Relaxed structures: CaBi2RuO6

In CaBi2RuO6, one Bi atom in 6 (site 1 of 2) was replaced by Cd or Pb. All runs used one cell of 30 atoms, in which the atoms and the lattice relaxed.

CaBi2RuO6 (R3), spin-polarized, relaxed in PBEsol:
{"group": "R3", "cell": {"a": 5.748, "c": 14.487}, "sites": [["Bi", "3a", 0, 0, 0.2197], ["Bi", "3a", 0, 0, 0.7259], ["Ca", "3a", 0, 0, 0.0004], ["O", "9b", 0.0388, 0.2827, 0.5999], ["O", "9b", 0.0713, 0.7378, 0.11], ["Ru", "3a", 0, 0, 0.5131]]}

Cd substituting for Bi (site 1 of 2) in CaBi2RuO6 (R3), 1 in 6, spin-polarized, relaxed in r2SCAN:
30
Lattice="-2.8789 4.9864 0 5.7578 0 0 0 0 -14.3869" pbc="T T T"
O -0.562 1.897 -13.436
O 1.518 3.551 -13.436
O -0.955 4.525 -13.436
Bi 2.879 1.662 -12.802
Ru 0 3.324 -12.183
O 3.413 0.004 -11.186
O 1.176 2.029 -11.186
O 4.048 2.953 -11.186
Bi 0 0 -10.436
Ca 2.879 1.662 -9.598
O 1.498 0.223 -8.62
O 4.816 1.185 -8.62
O 2.323 3.578 -8.62
Bi 0 3.324 -7.896
Ru 0 0 -7.349
O 0.501 1.679 -6.35
O -1.675 3.713 -6.35
O 1.174 4.58 -6.35
Bi 2.879 1.662 -5.601
Ca 0 3.324 -4.669
O 2.14 0.322 -3.878
O 4.409 1.693 -3.878
O 2.088 2.972 -3.878
Cd 0 0 -3.298
Ru 2.879 1.662 -2.55
O 3.924 0.37 -1.547
O 1.237 1.404 -1.547
O 3.476 3.213 -1.547
Bi 0 3.324 -0.863
Ca 0 0 -0.144

Cd substituting for Bi (site 1 of 2) in CaBi2RuO6 (R3), 1 in 6, spin-polarized, relaxed in PBEsol:
30
Lattice="-2.8623 4.9576 0 5.7246 0 0 0 0 -14.3555" pbc="T T T"
O -0.564 1.875 -13.385
O 1.521 3.532 -13.385
O -0.957 4.508 -13.385
Bi 2.862 1.653 -12.796
Ru 0 3.305 -12.155
O 1.159 2.017 -11.153
O -1.695 2.946 -11.153
O 0.536 4.953 -11.153
Bi 0 0 -10.449
Ca 2.862 1.653 -9.588
O 1.499 0.214 -8.6
O 4.79 1.191 -8.6
O 2.298 3.553 -8.6
Bi 0 3.305 -7.903
Ru 0 0 -7.344
O 0.504 1.658 -6.339
O -1.679 3.692 -6.339
O 1.175 4.565 -6.339
Bi 2.862 1.653 -5.597
Ca 0 3.305 -4.676
O 2.132 0.309 -3.855
O 4.391 1.692 -3.855
O 2.064 2.956 -3.855
Cd 0 0 -3.29
Ru 2.862 1.653 -2.551
O 3.896 0.36 -1.534
O 1.226 1.404 -1.534
O 3.465 3.194 -1.534
Bi 0 3.305 -0.88
Ca 0 0 -0.15

Pb substituting for Bi (site 1 of 2) in CaBi2RuO6 (R3), 1 in 6, spin-polarized, relaxed in r2SCAN:
30
Lattice="-2.9115 5.0429 0 5.8231 0 0 0 0 -14.3069" pbc="T T T"
O -0.573 1.944 -13.371
O 1.515 3.575 -13.371
O -0.941 4.567 -13.371
Bi 2.912 1.681 -12.734
Ru 0 3.362 -12.103
O 3.45 0.007 -11.133
O 1.192 2.051 -11.133
O 4.092 2.985 -11.133
Bi 0 0 -10.397
Ca 2.912 1.681 -9.538
O 1.515 0.201 -8.618
O 4.891 1.211 -8.618
O 2.328 3.63 -8.618
Bi 0 3.362 -7.895
Ru 0 0 -7.354
O 0.502 1.691 -6.346
O -1.698 3.763 -6.346
O 1.196 4.632 -6.346
Bi 2.912 1.681 -5.529
Ca 0 3.362 -4.743
O 2.413 0.266 -3.804
O 4.386 1.956 -3.804
O 1.936 2.821 -3.804
Pb 0 0 -3.355
Ru 2.912 1.681 -2.472
O 4.005 0.429 -1.471
O 1.281 1.36 -1.471
O 3.449 3.254 -1.471
Bi 0 3.362 -0.836
Ca 0 0 -0.07

Pb substituting for Bi (site 1 of 2) in CaBi2RuO6 (R3), 1 in 6, spin-polarized, relaxed in PBEsol:
30
Lattice="-2.8883 5.0027 0 5.7766 0 0 0 0 -14.3041" pbc="T T T"
O -0.58 1.917 -13.343
O 1.518 3.542 -13.343
O -0.938 4.546 -13.343
Bi 2.888 1.668 -12.764
Ru 0 3.335 -12.103
O 1.168 2.029 -11.122
O -1.715 2.977 -11.122
O 0.547 5 -11.122
Bi 0 0 -10.435
Ca 2.888 1.668 -9.558
O 1.513 0.187 -8.613
O 4.859 1.217 -8.613
O 2.294 3.599 -8.613
Bi 0 3.335 -7.927
Ru 0 0 -7.354
O 0.521 1.653 -6.348
O -1.717 3.725 -6.348
O 1.196 4.627 -6.348
Bi 2.888 1.668 -5.547
Ca 0 3.335 -4.763
O 2.396 0.248 -3.788
O 4.364 1.951 -3.788
O 1.905 2.804 -3.788
Pb 0 0 -3.312
Ru 2.888 1.668 -2.489
O 3.97 0.409 -1.462
O 1.257 1.36 -1.462
O 3.437 3.234 -1.462
Bi 0 3.335 -0.869
Ca 0 0 -0.07
